Computed properties of Cs2Ag2I3Cl3 (Fmm2)

This crystal was derived from Cs2Au2I3Cl3 (Fmm2; itself made from CsAuI3 by substitution) by replacing Au by Ag.

Structure relaxed by PBE in the program VASP. Also run on that structure: the hybrid HSE06 (VASP). Relaxed separately: the machine-learned potential MACE-MPA-0+D3(BJ).

Computing times, on virtual CPUs of a shared server
Method | k-points | One run
PBE (VASP) | 4×4×4 | 3 min on 2 CPUs
SCAN (VASP) | 4×4×4 | 7 min on 2 CPUs
HSE06 (VASP) | 2×2×2 | 8.9 min on 2 CPUs
MACE-MPA-0+D3(BJ) | n/a | under 1 s on 1 CPU
One run is the wall time to compute the 10-atom cell from scratch, at fixed geometry with those k-points, plus any analysis of its bands, orbitals and charges, which differs between methods.

Spin-orbit coupling is left out of the properties listed below, though the crystal holds I. The formation energy's elemental references include the I2 molecule.

Property | Method and value
Band gap (eV) | PBE gives 0.24, HSE06 gives 0.47
Formation energy (eV/atom) | PBE gives −0.984, MACE-MPA-0+D3(BJ) gives −1.148
Volume per atom (Å³) | PBE gives 37.66, MACE-MPA-0+D3(BJ) gives 34.88

The PBE gap is so narrow that the bands may be crossed or inverted.

At 0 K, MACE-MPA-0+D3(BJ) finds a vibration that is very soft or unstable.

The crystal is orthorhombic (Fmm2). Its primitive cell in extended XYZ format, in Å:
10
Lattice="-5.6493 0 -5.7368 -5.6493 5.8099 0 0 5.8099 -5.7368" pbc="T T T"
Cl -8.186 5.81 -5.737
Cl -5.517 2.4 -5.737
Cl -5.517 9.219 -5.737
I -3.08 5.81 -5.737
I -5.732 5.81 -8.48
I -5.732 5.81 -2.994
Cs -2.914 2.905 -2.868
Cs -8.564 8.715 -8.605
Ag -5.771 5.81 -5.737
Ag -11.128 5.81 -5.737